Relaxed structures: MnTiF6

In MnTiF6, one F atom in 24 was replaced by O or Cl. All runs used one cell of 32 atoms, in which the atoms and the lattice relaxed.

MnTiF6 (Fm-3m), spin-polarized, relaxed in r2SCAN+rVV10:
{"group": "Fm-3m", "cell": {"a": 7.9}, "sites": [["F", "24e", 0, 0, 0.2632], ["Mn", "4a", 0, 0, 0], ["Ti", "4b", 0, 0, 0.5]]}

O substituting for F in MnTiF6 (Fm-3m), 1 in 24, spin-polarized, relaxed in HSE06:
{"group": "P4mm", "cell": {"a": 7.898, "c": 7.924}, "sites": [["F", "1a", 0, 0, 0.2662], ["F", "1a", 0, 0, 0.7371], ["F", "1b", 0.5, 0.5, 0.7792], ["F", "2c", 0, 0.5, 0.2349], ["F", "2c", 0, 0.5, 0.7683], ["F", "4e", 0, 0.2352, 0.5015], ["F", "4e", 0, 0.2654, 0.0018], ["F", "4f", 0.2395, 0.5, 0.0024], ["F", "4f", 0.2665, 0.5, 0.4972], ["Mn", "1a", 0, 0, 0.0015], ["Mn", "1b", 0.5, 0.5, 0.0034], ["Mn", "2c", 0, 0.5, 0.502], ["O", "1b", 0.5, 0.5, 0.2349], ["Ti", "1a", 0, 0, 0.5017], ["Ti", "1b", 0.5, 0.5, 0.4505], ["Ti", "2c", 0, 0.5, 0.0016]]}

O substituting for F in MnTiF6 (Fm-3m), 1 in 24, spin-polarized, relaxed in PBEsol:
{"group": "P4mm", "cell": {"a": 7.857, "c": 7.843}, "sites": [["F", "1a", 0, 0, 0.2625], ["F", "1a", 0, 0, 0.7396], ["F", "1b", 0.5, 0.5, 0.7733], ["F", "2c", 0, 0.5, 0.2384], ["F", "2c", 0, 0.5, 0.7641], ["F", "4e", 0, 0.2377, 0.5012], ["F", "4e", 0, 0.2627, 0.0019], ["F", "4f", 0.2403, 0.5, 0.0016], ["F", "4f", 0.2631, 0.5, 0.4996], ["Mn", "1a", 0, 0, 0.0006], ["Mn", "1b", 0.5, 0.5, 0.0032], ["Mn", "2c", 0, 0.5, 0.5014], ["O", "1b", 0.5, 0.5, 0.2361], ["Ti", "1a", 0, 0, 0.501], ["Ti", "1b", 0.5, 0.5, 0.4567], ["Ti", "2c", 0, 0.5, 0.0011]]}

O substituting for F in MnTiF6 (Fm-3m), 1 in 24, spin-polarized, relaxed in r2SCAN:
{"group": "P4mm", "cell": {"a": 7.877, "c": 7.867}, "sites": [["F", "1a", 0, 0, 0.2632], ["F", "1a", 0, 0, 0.7389], ["F", "1b", 0.5, 0.5, 0.7736], ["F", "2c", 0, 0.5, 0.2373], ["F", "2c", 0, 0.5, 0.7654], ["F", "4e", 0, 0.2368, 0.5009], ["F", "4e", 0, 0.2636, 0.0019], ["F", "4f", 0.2406, 0.5, 0.0013], ["F", "4f", 0.2643, 0.5, 0.5002], ["Mn", "1a", 0, 0, 0.0009], ["Mn", "1b", 0.5, 0.5, 0.0027], ["Mn", "2c", 0, 0.5, 0.5016], ["O", "1b", 0.5, 0.5, 0.2361], ["Ti", "1a", 0, 0, 0.501], ["Ti", "1b", 0.5, 0.5, 0.456], ["Ti", "2c", 0, 0.5, 0.0011]]}

O substituting for F in MnTiF6 (Fm-3m), 1 in 24, spin-polarized, relaxed in r2SCAN+rVV10:
{"group": "P4mm", "cell": {"a": 7.854, "c": 7.839}, "sites": [["F", "1a", 0, 0, 0.2622], ["F", "1a", 0, 0, 0.7388], ["F", "1b", 0.5, 0.5, 0.7722], ["F", "2c", 0, 0.5, 0.2378], ["F", "2c", 0, 0.5, 0.7649], ["F", "4e", 0, 0.2372, 0.5003], ["F", "4e", 0, 0.2632, 0.0014], ["F", "4f", 0.241, 0.5, 0.0011], ["F", "4f", 0.264, 0.5, 0.5016], ["Mn", "1a", 0, 0, 0.0004], ["Mn", "1b", 0.5, 0.5, 0.0026], ["Mn", "2c", 0, 0.5, 0.5018], ["O", "1b", 0.5, 0.5, 0.2364], ["Ti", "1a", 0, 0, 0.5005], ["Ti", "1b", 0.5, 0.5, 0.4575], ["Ti", "2c", 0, 0.5, 0.0012]]}

Cl substituting for F in MnTiF6 (Fm-3m), 1 in 24, spin-polarized, relaxed in HSE06:
32
Lattice="7.9973 -0.0109 -0.0274 0.0103 -7.8822 -0.0862 0.0259 -0.0863 -7.8802" pbc="T T T"
Ti 7.977 -3.997 -7.918
F 4.037 -1.915 -7.903
F 0.065 -5.847 -7.8
F 2.117 -0.112 -7.84
F 6.131 -4.054 -7.592
F 4.061 -7.914 -6.14
F 0.256 -3.868 -6.044
F 3.751 -4.037 -5.785
F 7.89 -0.239 -5.849
F 5.963 -3.598 -4.37
F 1.84 -7.744 -4.163
F 7.65 -6.129 -4.244
Mn 4.002 -7.906 -4.061
F 4.602 -5.819 -4.051
Ti 4.207 -3.987 -3.98
Mn 7.954 -4 -3.995
F 3.742 -2.185 -3.963
Ti 7.963 -0.072 -3.997
F 6.114 -0.368 -3.895
F 0.226 -1.905 -3.8
Cl 2.124 -4.735 -3.242
F 0.057 -7.744 -2.203
F 4.584 -3.88 -2.147
F 3.88 -7.867 -1.987
F 7.607 -4.032 -1.862
F 5.817 -7.781 -0.205
F 1.817 -3.833 -0.235
F 7.88 -2.057 -0.167
Mn 7.958 -7.852 -0.14
Ti 3.958 -7.846 -0.124
F 3.893 -5.982 -0.136
Mn 3.981 -3.907 -0.063

Cl substituting for F in MnTiF6 (Fm-3m), 1 in 24, spin-polarized, relaxed in PBEsol:
32
Lattice="7.8396 -0.038 -0.0691 0.0364 -7.7562 -0.1446 0.0663 -0.1446 -7.7533" pbc="T T T"
Ti 7.872 -4.025 -7.858
F 4.193 -1.97 -7.755
F 0.292 -5.837 -7.622
F 2.1 -0.354 -7.567
F 6.043 -4.226 -7.462
F 4.221 -7.778 -6.103
F 0.355 -3.753 -5.95
F 3.661 -4.068 -5.772
F 7.599 -0.414 -5.816
F 7.492 -6.072 -4.363
F 5.902 -3.537 -4.396
F 1.875 -7.622 -4.332
Mn 3.973 -7.817 -4.077
F 4.595 -5.793 -4.002
Ti 4.147 -3.961 -3.965
Mn 7.843 -4.011 -3.992
F 3.631 -2.162 -3.987
Ti 7.828 -0.136 -3.978
F 0.311 -1.933 -3.655
F 5.994 -0.462 -3.704
Cl 2.094 -4.751 -3.195
F 0.253 -7.539 -2.216
F 4.543 -3.788 -2.131
F 7.418 -4.116 -1.92
F 3.629 -0.061 -1.915
F 5.754 -7.489 -0.457
F 3.659 -5.873 -0.26
F 1.816 -3.623 -0.327
F 7.562 -2.037 -0.324
Mn 7.832 -7.757 -0.241
Ti 3.912 -7.727 -0.204
Mn 3.916 -3.854 -0.112

Cl substituting for F in MnTiF6 (Fm-3m), 1 in 24, spin-polarized, relaxed in r2SCAN:
32
Lattice="7.7798 -0.1222 -0.155 0.1209 -7.6655 -0.204 0.1526 -0.2042 -7.6707" pbc="T T T"
Ti 7.935 -4.13 -7.895
F 0.533 -5.828 -7.481
F 6.13 -4.404 -7.451
F 4.363 -2.028 -7.477
F 2.189 -0.5 -7.421
F 4.426 -7.538 -6.14
F 0.498 -3.655 -5.927
F 3.708 -4.289 -5.777
F 7.514 -0.674 -5.842
F 7.516 -6.142 -4.581
F 1.977 -7.565 -4.454
F 5.922 -3.515 -4.51
F 3.605 -2.204 -4.192
Mn 4.066 -7.772 -4.122
Mn 7.842 -4.107 -4.076
Ti 4.197 -3.964 -3.998
Ti 7.805 -0.277 -4.034
F 4.748 -5.765 -3.844
F 5.989 -0.603 -3.668
F 0.404 -1.955 -3.521
Cl 2.182 -4.791 -3.16
F 0.427 -7.387 -2.276
F 4.593 -3.584 -2.195
F 7.376 -4.298 -2.016
F 3.554 -0.329 -1.907
F 5.797 -7.387 -0.652
F 3.642 -5.845 -0.54
F 7.431 -2.116 -0.544
Mn 7.865 -7.759 -0.39
F 1.832 -3.494 -0.405
Ti 3.98 -7.67 -0.288
Mn 3.922 -3.833 -0.188

Cl substituting for F in MnTiF6 (Fm-3m), 1 in 24, spin-polarized, relaxed in r2SCAN+rVV10 (doubtful: the cells may differ in a second way, such as a distortion that only some of them made, so their differences needn't come from the stated change):
32
Lattice="7.6277 -0.2152 -0.2527 0.2134 -7.5155 -0.2762 0.2499 -0.2765 -7.5181" pbc="T T T"
Ti 4.271 -7.852 -7.896
Ti 7.935 -4.232 -7.888
F 6.164 -4.575 -7.366
F 0.805 -5.799 -7.307
F 4.518 -2.115 -7.269
F 2.266 -0.687 -7.185
F 4.631 -7.397 -6.12
F 0.689 -3.556 -5.856
F 3.689 -4.401 -5.77
F 7.324 -0.922 -5.82
F 7.425 -6.172 -4.739
F 2.067 -7.427 -4.555
F 5.89 -3.463 -4.63
F 3.529 -2.215 -4.302
Mn 7.754 -4.179 -4.157
Mn 4.119 -7.669 -4.141
Ti 4.196 -3.931 -4.032
Ti 7.684 -0.428 -4.049
F 4.83 -5.7 -3.769
F 5.901 -0.764 -3.568
F 0.517 -1.975 -3.379
Cl 2.23 -4.788 -3.137
F 0.619 -7.213 -2.302
F 4.614 -3.441 -2.259
F 7.241 -4.442 -2.126
F 3.422 -0.491 -1.89
F 5.797 -7.233 -0.869
F 7.22 -2.184 -0.751
F 3.591 -5.785 -0.69
Mn 7.822 -7.719 -0.542
F 1.85 -3.341 -0.532
Mn 3.904 -3.794 -0.294
